Relaxed structures: Si2CGe

Films of Si2CGe with (11-20) faces were cut to different thicknesses. Each has the bulk's composition, and bare surfaces. Indices refer to the conventional cell of the ordered crystal (P3m1). The in-plane lattice was held at the bulk's, and all atoms relaxed.

Si2CGe (P3m1), relaxed in PBEsol:
{"group": "P3m1", "cell": {"a": 3.413, "c": 5.937}, "sites": [["C", "1b", "1/3", "2/3", 0.8744], ["Ge", "1c", "2/3", "1/3", 0.3614], ["Si", "1b", "1/3", "2/3", 0.5532], ["Si", "1c", "2/3", "1/3", 0.9609]]}

The (11-20) surface of Si2CGe (P3m1), 3.4 Å film, relaxed in PBEsol:
8
Lattice="5.9334 0 0 0 5.9087 0 0 0 14.7059" pbc="T T F"
Ge 3.83 5.16 5.921
Si 5.905 5.17 7.095
C 0.905 0.744 7.324
Si 2.709 0.743 7.337
C 0.905 3.699 7.382
Si 2.709 3.697 7.369
Si 5.905 2.216 7.611
Ge 3.83 2.206 8.785

The (11-20) surface of Si2CGe (P3m1), 3.4 Å film, relaxed in r2SCAN:
8
Lattice="5.8967 0 0 0 5.9786 0 0 0 14.7059" pbc="T T F"
Ge 3.803 5.231 5.956
Si 5.884 5.231 7.092
C 0.891 0.748 7.352
Si 2.69 0.748 7.352
C 0.891 3.737 7.354
Si 2.69 3.737 7.354
Si 5.884 2.242 7.614
Ge 3.803 2.241 8.749

The (11-20) surface of Si2CGe (P3m1), 5.1 Å film, relaxed in PBEsol:
12
Lattice="5.9334 0 0 0 5.9087 0 0 0 16.4117" pbc="T T F"
Ge 3.784 4.602 5.916
Si 2.646 0.703 6.67
C 0.869 0.907 6.748
Si 5.89 5.239 6.985
Si 0.365 2.035 8.206
Ge 3.857 2.186 8.206
C 0.833 3.949 8.206
Si 2.684 4.377 8.206
Si 5.89 5.239 9.426
Si 2.646 0.703 9.741
C 0.869 0.907 9.663
Ge 3.784 4.602 10.496

The (11-20) surface of Si2CGe (P3m1), 5.1 Å film, relaxed in r2SCAN:
12
Lattice="5.8967 0 0 0 5.9786 0 0 0 16.4117" pbc="T T F"
Ge 3.752 4.708 5.929
Si 2.632 0.734 6.634
C 0.864 0.909 6.76
Si 5.867 5.303 6.982
Si 0.338 2.052 8.206
Ge 3.811 2.163 8.206
C 0.83 3.992 8.206
Si 2.697 4.358 8.206
Si 5.867 5.303 9.43
C 0.864 0.909 9.652
Si 2.632 0.734 9.778
Ge 3.752 4.708 10.483

The (11-20) surface of Si2CGe (P3m1), 6.8 Å film, relaxed in PBEsol:
16
Lattice="5.9334 0 0 0 5.9087 0 0 0 18.1176" pbc="T T F"
Ge 3.756 4.718 5.678
Si 2.691 0.64 6.757
C 0.886 0.791 7
Si 5.82 5.179 7.021
Si 2.704 4.215 7.91
Ge 3.792 2.112 8.244
C 0.805 3.95 8.158
Si 0.312 2.029 8.275
Si 0.312 4.984 9.843
Ge 3.792 5.067 9.874
C 0.805 0.996 9.96
Si 2.704 1.261 10.208
Si 5.82 2.225 11.096
C 0.886 3.745 11.117
Si 2.691 3.594 11.36
Ge 3.756 1.764 12.44

The (11-20) surface of Si2CGe (P3m1), 6.8 Å film, relaxed in r2SCAN:
16
Lattice="5.8967 0 0 0 5.9786 0 0 0 18.1176" pbc="T T F"
Ge 3.73 4.797 5.707
Si 2.672 0.66 6.74
C 0.88 0.799 7.004
Si 5.817 5.237 6.991
Si 2.707 4.238 7.922
C 0.797 4.001 8.143
Ge 3.748 2.129 8.221
Si 0.287 2.053 8.256
Si 0.287 5.042 9.861
Ge 3.748 5.118 9.896
C 0.797 1.011 9.975
Si 2.707 1.249 10.196
Si 5.817 2.248 11.126
C 0.88 3.789 11.114
Si 2.672 3.649 11.378
Ge 3.73 1.808 12.411

The (11-20) surface of Si2CGe (P3m1), 8.5 Å film, relaxed in PBEsol:
20
Lattice="5.9334 0 0 0 5.9087 0 0 0 19.8234" pbc="T T F"
Ge 3.769 4.589 5.756
Si 2.653 0.586 6.655
C 0.872 0.777 6.979
Si 5.796 5.178 7.111
Ge 3.813 2.104 8.002
Si 2.676 4.196 7.989
Si 0.291 2.006 8.275
C 0.787 3.938 8.288
C 0.808 1.086 9.912
Si 2.736 1.22 9.912
Si 0.303 4.998 9.912
Ge 3.791 5.038 9.912
Si 0.291 2.006 11.548
C 0.787 3.938 11.535
Ge 3.813 2.104 11.821
Si 2.676 4.196 11.835
Si 5.796 5.178 12.712
C 0.872 0.777 12.844
Si 2.653 0.586 13.169
Ge 3.769 4.589 14.068

The (11-20) surface of Si2CGe (P3m1), 8.5 Å film, relaxed in r2SCAN:
20
Lattice="5.8967 0 0 0 5.9786 0 0 0 19.8234" pbc="T T F"
Ge 3.729 4.71 5.757
Si 2.644 0.631 6.644
C 0.871 0.779 6.984
Si 5.803 5.225 7.052
Ge 3.771 2.118 8.018
Si 2.688 4.204 7.972
Si 0.272 2.022 8.267
C 0.782 3.985 8.262
C 0.796 1.107 9.912
Si 2.727 1.202 9.912
Si 0.276 5.049 9.912
Ge 3.731 5.079 9.912
Si 0.272 2.022 11.556
C 0.782 3.985 11.562
Ge 3.771 2.118 11.806
Si 2.688 4.204 11.851
C 0.871 0.779 12.839
Si 5.803 5.225 12.771
Si 2.644 0.631 13.18
Ge 3.729 4.71 14.066
